Relaxed structures: CaPtO3

One point defect at a time was put into CaPtO3: O vacancy (4-fold site); Pt vacancy; Ca-on-Pt antisite. The perfect cell has 30 atoms. Its lattice was held, and the atoms relaxed.

CaPtO3 (Cmcm), relaxed in PBE (VASP):
{"group": "Cmcm", "cell": {"a": 3.183, "b": 9.994, "c": 7.426}, "sites": [["Ca", "4c", 0, 0.251, 0.25], ["O", "4c", 0, 0.0837, 0.75], ["O", "8f", 0, 0.3723, 0.5463], ["Pt", "4a", 0, 0, 0]]}

A neutral O vacancy (4-fold site) in CaPtO3 (Cmcm), 30-atom cell, relaxed in PBE (VASP):
{"group": "Amm2", "cell": {"a": 7.426, "b": 9.549, "c": 9.994}, "sites": [["Ca", "2a", 0, 0, 0.5865], ["Ca", "2b", 0.5, 0, 0.0913], ["Ca", "4d", 0, 0.1693, 0.0822], ["Ca", "4e", 0.5, 0.1634, 0.5755], ["O", "2b", 0.5, 0, 0.4037], ["O", "4c", 0.2046, 0, 0.963], ["O", "4c", 0.2968, 0, 0.7059], ["O", "4d", 0, 0.1678, 0.751], ["O", "4e", 0.5, 0.1649, 0.9184], ["O", "8f", 0.1985, 0.1681, 0.4624], ["O", "8f", 0.2833, 0.1651, 0.2058], ["Pt", "4c", 0.2283, 0, 0.3336], ["Pt", "8f", 0.2494, 0.1666, 0.8342]]}

A neutral Pt vacancy in CaPtO3 (Cmcm), 30-atom cell, spin-polarized, relaxed in PBE (VASP):
{"group": "C2/m", "cell": {"a": 9.994, "b": 9.549, "c": 7.426, "beta": 90.0}, "sites": [["Ca", "4i", 0.2068, 0, 0.2978], ["Ca", "8j", 0.2321, 0.1629, 0.7485], ["O", "4i", 0.0579, 0, 0.7489], ["O", "4i", 0.126, 0.5, 0.0498], ["O", "4i", 0.1353, 0.5, 0.4472], ["O", "8j", 0.0817, 0.3449, 0.75], ["O", "8j", 0.125, 0.1667, 0.0476], ["O", "8j", 0.1373, 0.1998, 0.4455], ["Pt", "2a", 0, 0, 0], ["Pt", "4g", 0, 0.3366, 0], ["Pt", "4h", 0, 0.3399, 0.5]]}

A neutral Ca-on-Pt antisite in CaPtO3 (Cmcm), 30-atom cell, spin-polarized, relaxed in PBE (VASP):
{"group": "C2/m", "cell": {"a": 9.994, "b": 9.549, "c": 7.426, "beta": 90.0}, "sites": [["Ca", "2c", 0, 0, 0.5], ["Ca", "4i", 0.2469, 0.5, 0.7471], ["Ca", "8j", 0.2482, 0.1661, 0.7465], ["O", "4i", 0.0889, 0, 0.7671], ["O", "4i", 0.1266, 0.5, 0.0453], ["O", "4i", 0.1299, 0.5, 0.4517], ["O", "8j", 0.0804, 0.3345, 0.75], ["O", "8j", 0.1251, 0.1663, 0.0512], ["O", "8j", 0.1371, 0.184, 0.4447], ["Pt", "2a", 0, 0, 0], ["Pt", "4g", 0, 0.3335, 0], ["Pt", "4h", 0, 0.3339, 0.5]]}
